Relaxed structures: Y3Pt2Ga4

Films of Y3Pt2Ga4 were cut with (001) or (110) faces. Each has the bulk's composition, and bare surfaces. Indices refer to the conventional cell of the ordered crystal (C2/m). The in-plane lattice was held at the bulk's, and all atoms relaxed.

Y3Pt2Ga4 (C2/m), relaxed in PBEsol (GPAW):
{"group": "C2/m", "cell": {"a": 10.484, "b": 4.356, "c": 8.381, "beta": 113.18}, "sites": [["Ga", "4i", 0.0176, 0, 0.3566], ["Ga", "4i", 0.2412, 0.5, 0.0817], ["Pt", "4i", 0.0972, 0.5, 0.2673], ["Y", "2a", 0, 0, 0], ["Y", "4i", 0.1814, 0.5, 0.642]]}

The (001) surface of Y3Pt2Ga4 (C2/m), 15.4 Å film, relaxed in r2SCAN (VASP):
18
Lattice="5.7301 0.0205 0 -1.6728 4.0258 0 0 0 26.2216" pbc="T T F"
Ga 1.389 2.937 6.116
Y 4.188 1.74 6.774
Pt 1.374 0.571 6.969
Ga 3.932 3.994 8.913
Y 1.093 2.815 9.099
Ga 3.942 1.638 10.003
Pt 1.845 0.767 11.21
Ga 0.011 2.365 11.945
Y 2.945 3.584 12.079
Y 1.652 0.686 14.142
Ga 4.585 1.905 14.276
Pt 2.751 3.504 15.012
Ga 0.655 2.633 16.219
Y 3.504 1.456 17.123
Ga 0.664 0.276 17.309
Pt 3.223 3.7 19.252
Y 0.409 2.53 19.447
Ga 3.208 1.333 20.106

The (001) surface of Y3Pt2Ga4 (C2/m), 15.4 Å film, relaxed in PBEsol (GPAW):
18
Lattice="5.6764 0.0003 0 -1.6713 4.0222 0 0 0 26.2216" pbc="T T F"
Ga 1.436 2.955 6.163
Y 4.208 1.749 6.884
Pt 1.404 0.583 7.028
Y 1.146 2.835 9.108
Ga 3.994 4.018 9.062
Ga 3.904 1.622 10.031
Pt 1.793 0.745 11.182
Ga 0.009 2.362 11.955
Y 2.896 3.561 12.099
Y 1.643 0.683 14.122
Ga 4.53 1.882 14.267
Pt 2.746 3.499 15.039
Ga 0.635 2.622 16.19
Y 3.393 1.41 17.114
Ga 0.545 0.226 17.16
Pt 3.135 3.661 19.194
Y 0.33 2.496 19.338
Ga 3.103 1.289 20.058

The (110) surface of Y3Pt2Ga4 (C2/m), 7.9 Å film, relaxed in r2SCAN (VASP):
18
Lattice="5.7301 -0.0395 0 -2.7063 7.9166 0 0 0 20.1658" pbc="T T F"
Pt 2.959 5.861 7.065
Ga -1.079 7.783 7.058
Y 1.807 3.127 7.25
Ga -1.129 3.817 7.711
Y 4.427 0.683 7.819
Ga 0.516 5.838 7.932
Ga 1.503 0.989 9.4
Y 3.333 5.95 9.685
Pt 3.214 2.878 9.864
Pt 0.465 6.975 10.302
Y 0.345 3.902 10.481
Ga 4.882 0.946 10.766
Ga 3.162 4.014 12.234
Y 1.958 1.252 12.347
Ga -0.923 6.075 12.455
Y 1.872 6.725 12.916
Ga 4.758 2.07 13.108
Pt 0.719 3.991 13.101

The (110) surface of Y3Pt2Ga4 (C2/m), 7.9 Å film, relaxed in PBEsol (GPAW):
18
Lattice="5.6764 -0.0012 0 -2.6288 7.8082 0 0 0 20.1658" pbc="T T F"
Ga -1.022 7.703 7.01
Pt 2.979 5.805 7.08
Y 1.806 3.098 7.254
Ga -1.094 3.747 7.725
Y 4.378 0.697 7.845
Ga 0.54 5.775 7.956
Ga 1.478 0.987 9.389
Y 3.332 5.907 9.696
Pt 3.204 2.863 9.846
Pt 0.505 6.901 10.32
Y 0.377 3.856 10.47
Ga 4.86 0.968 10.777
Ga 3.169 3.988 12.21
Y 1.96 1.259 12.321
Ga -0.873 6.018 12.441
Y 1.903 6.666 12.912
Pt 0.73 3.959 13.086
Ga 4.731 2.061 13.156
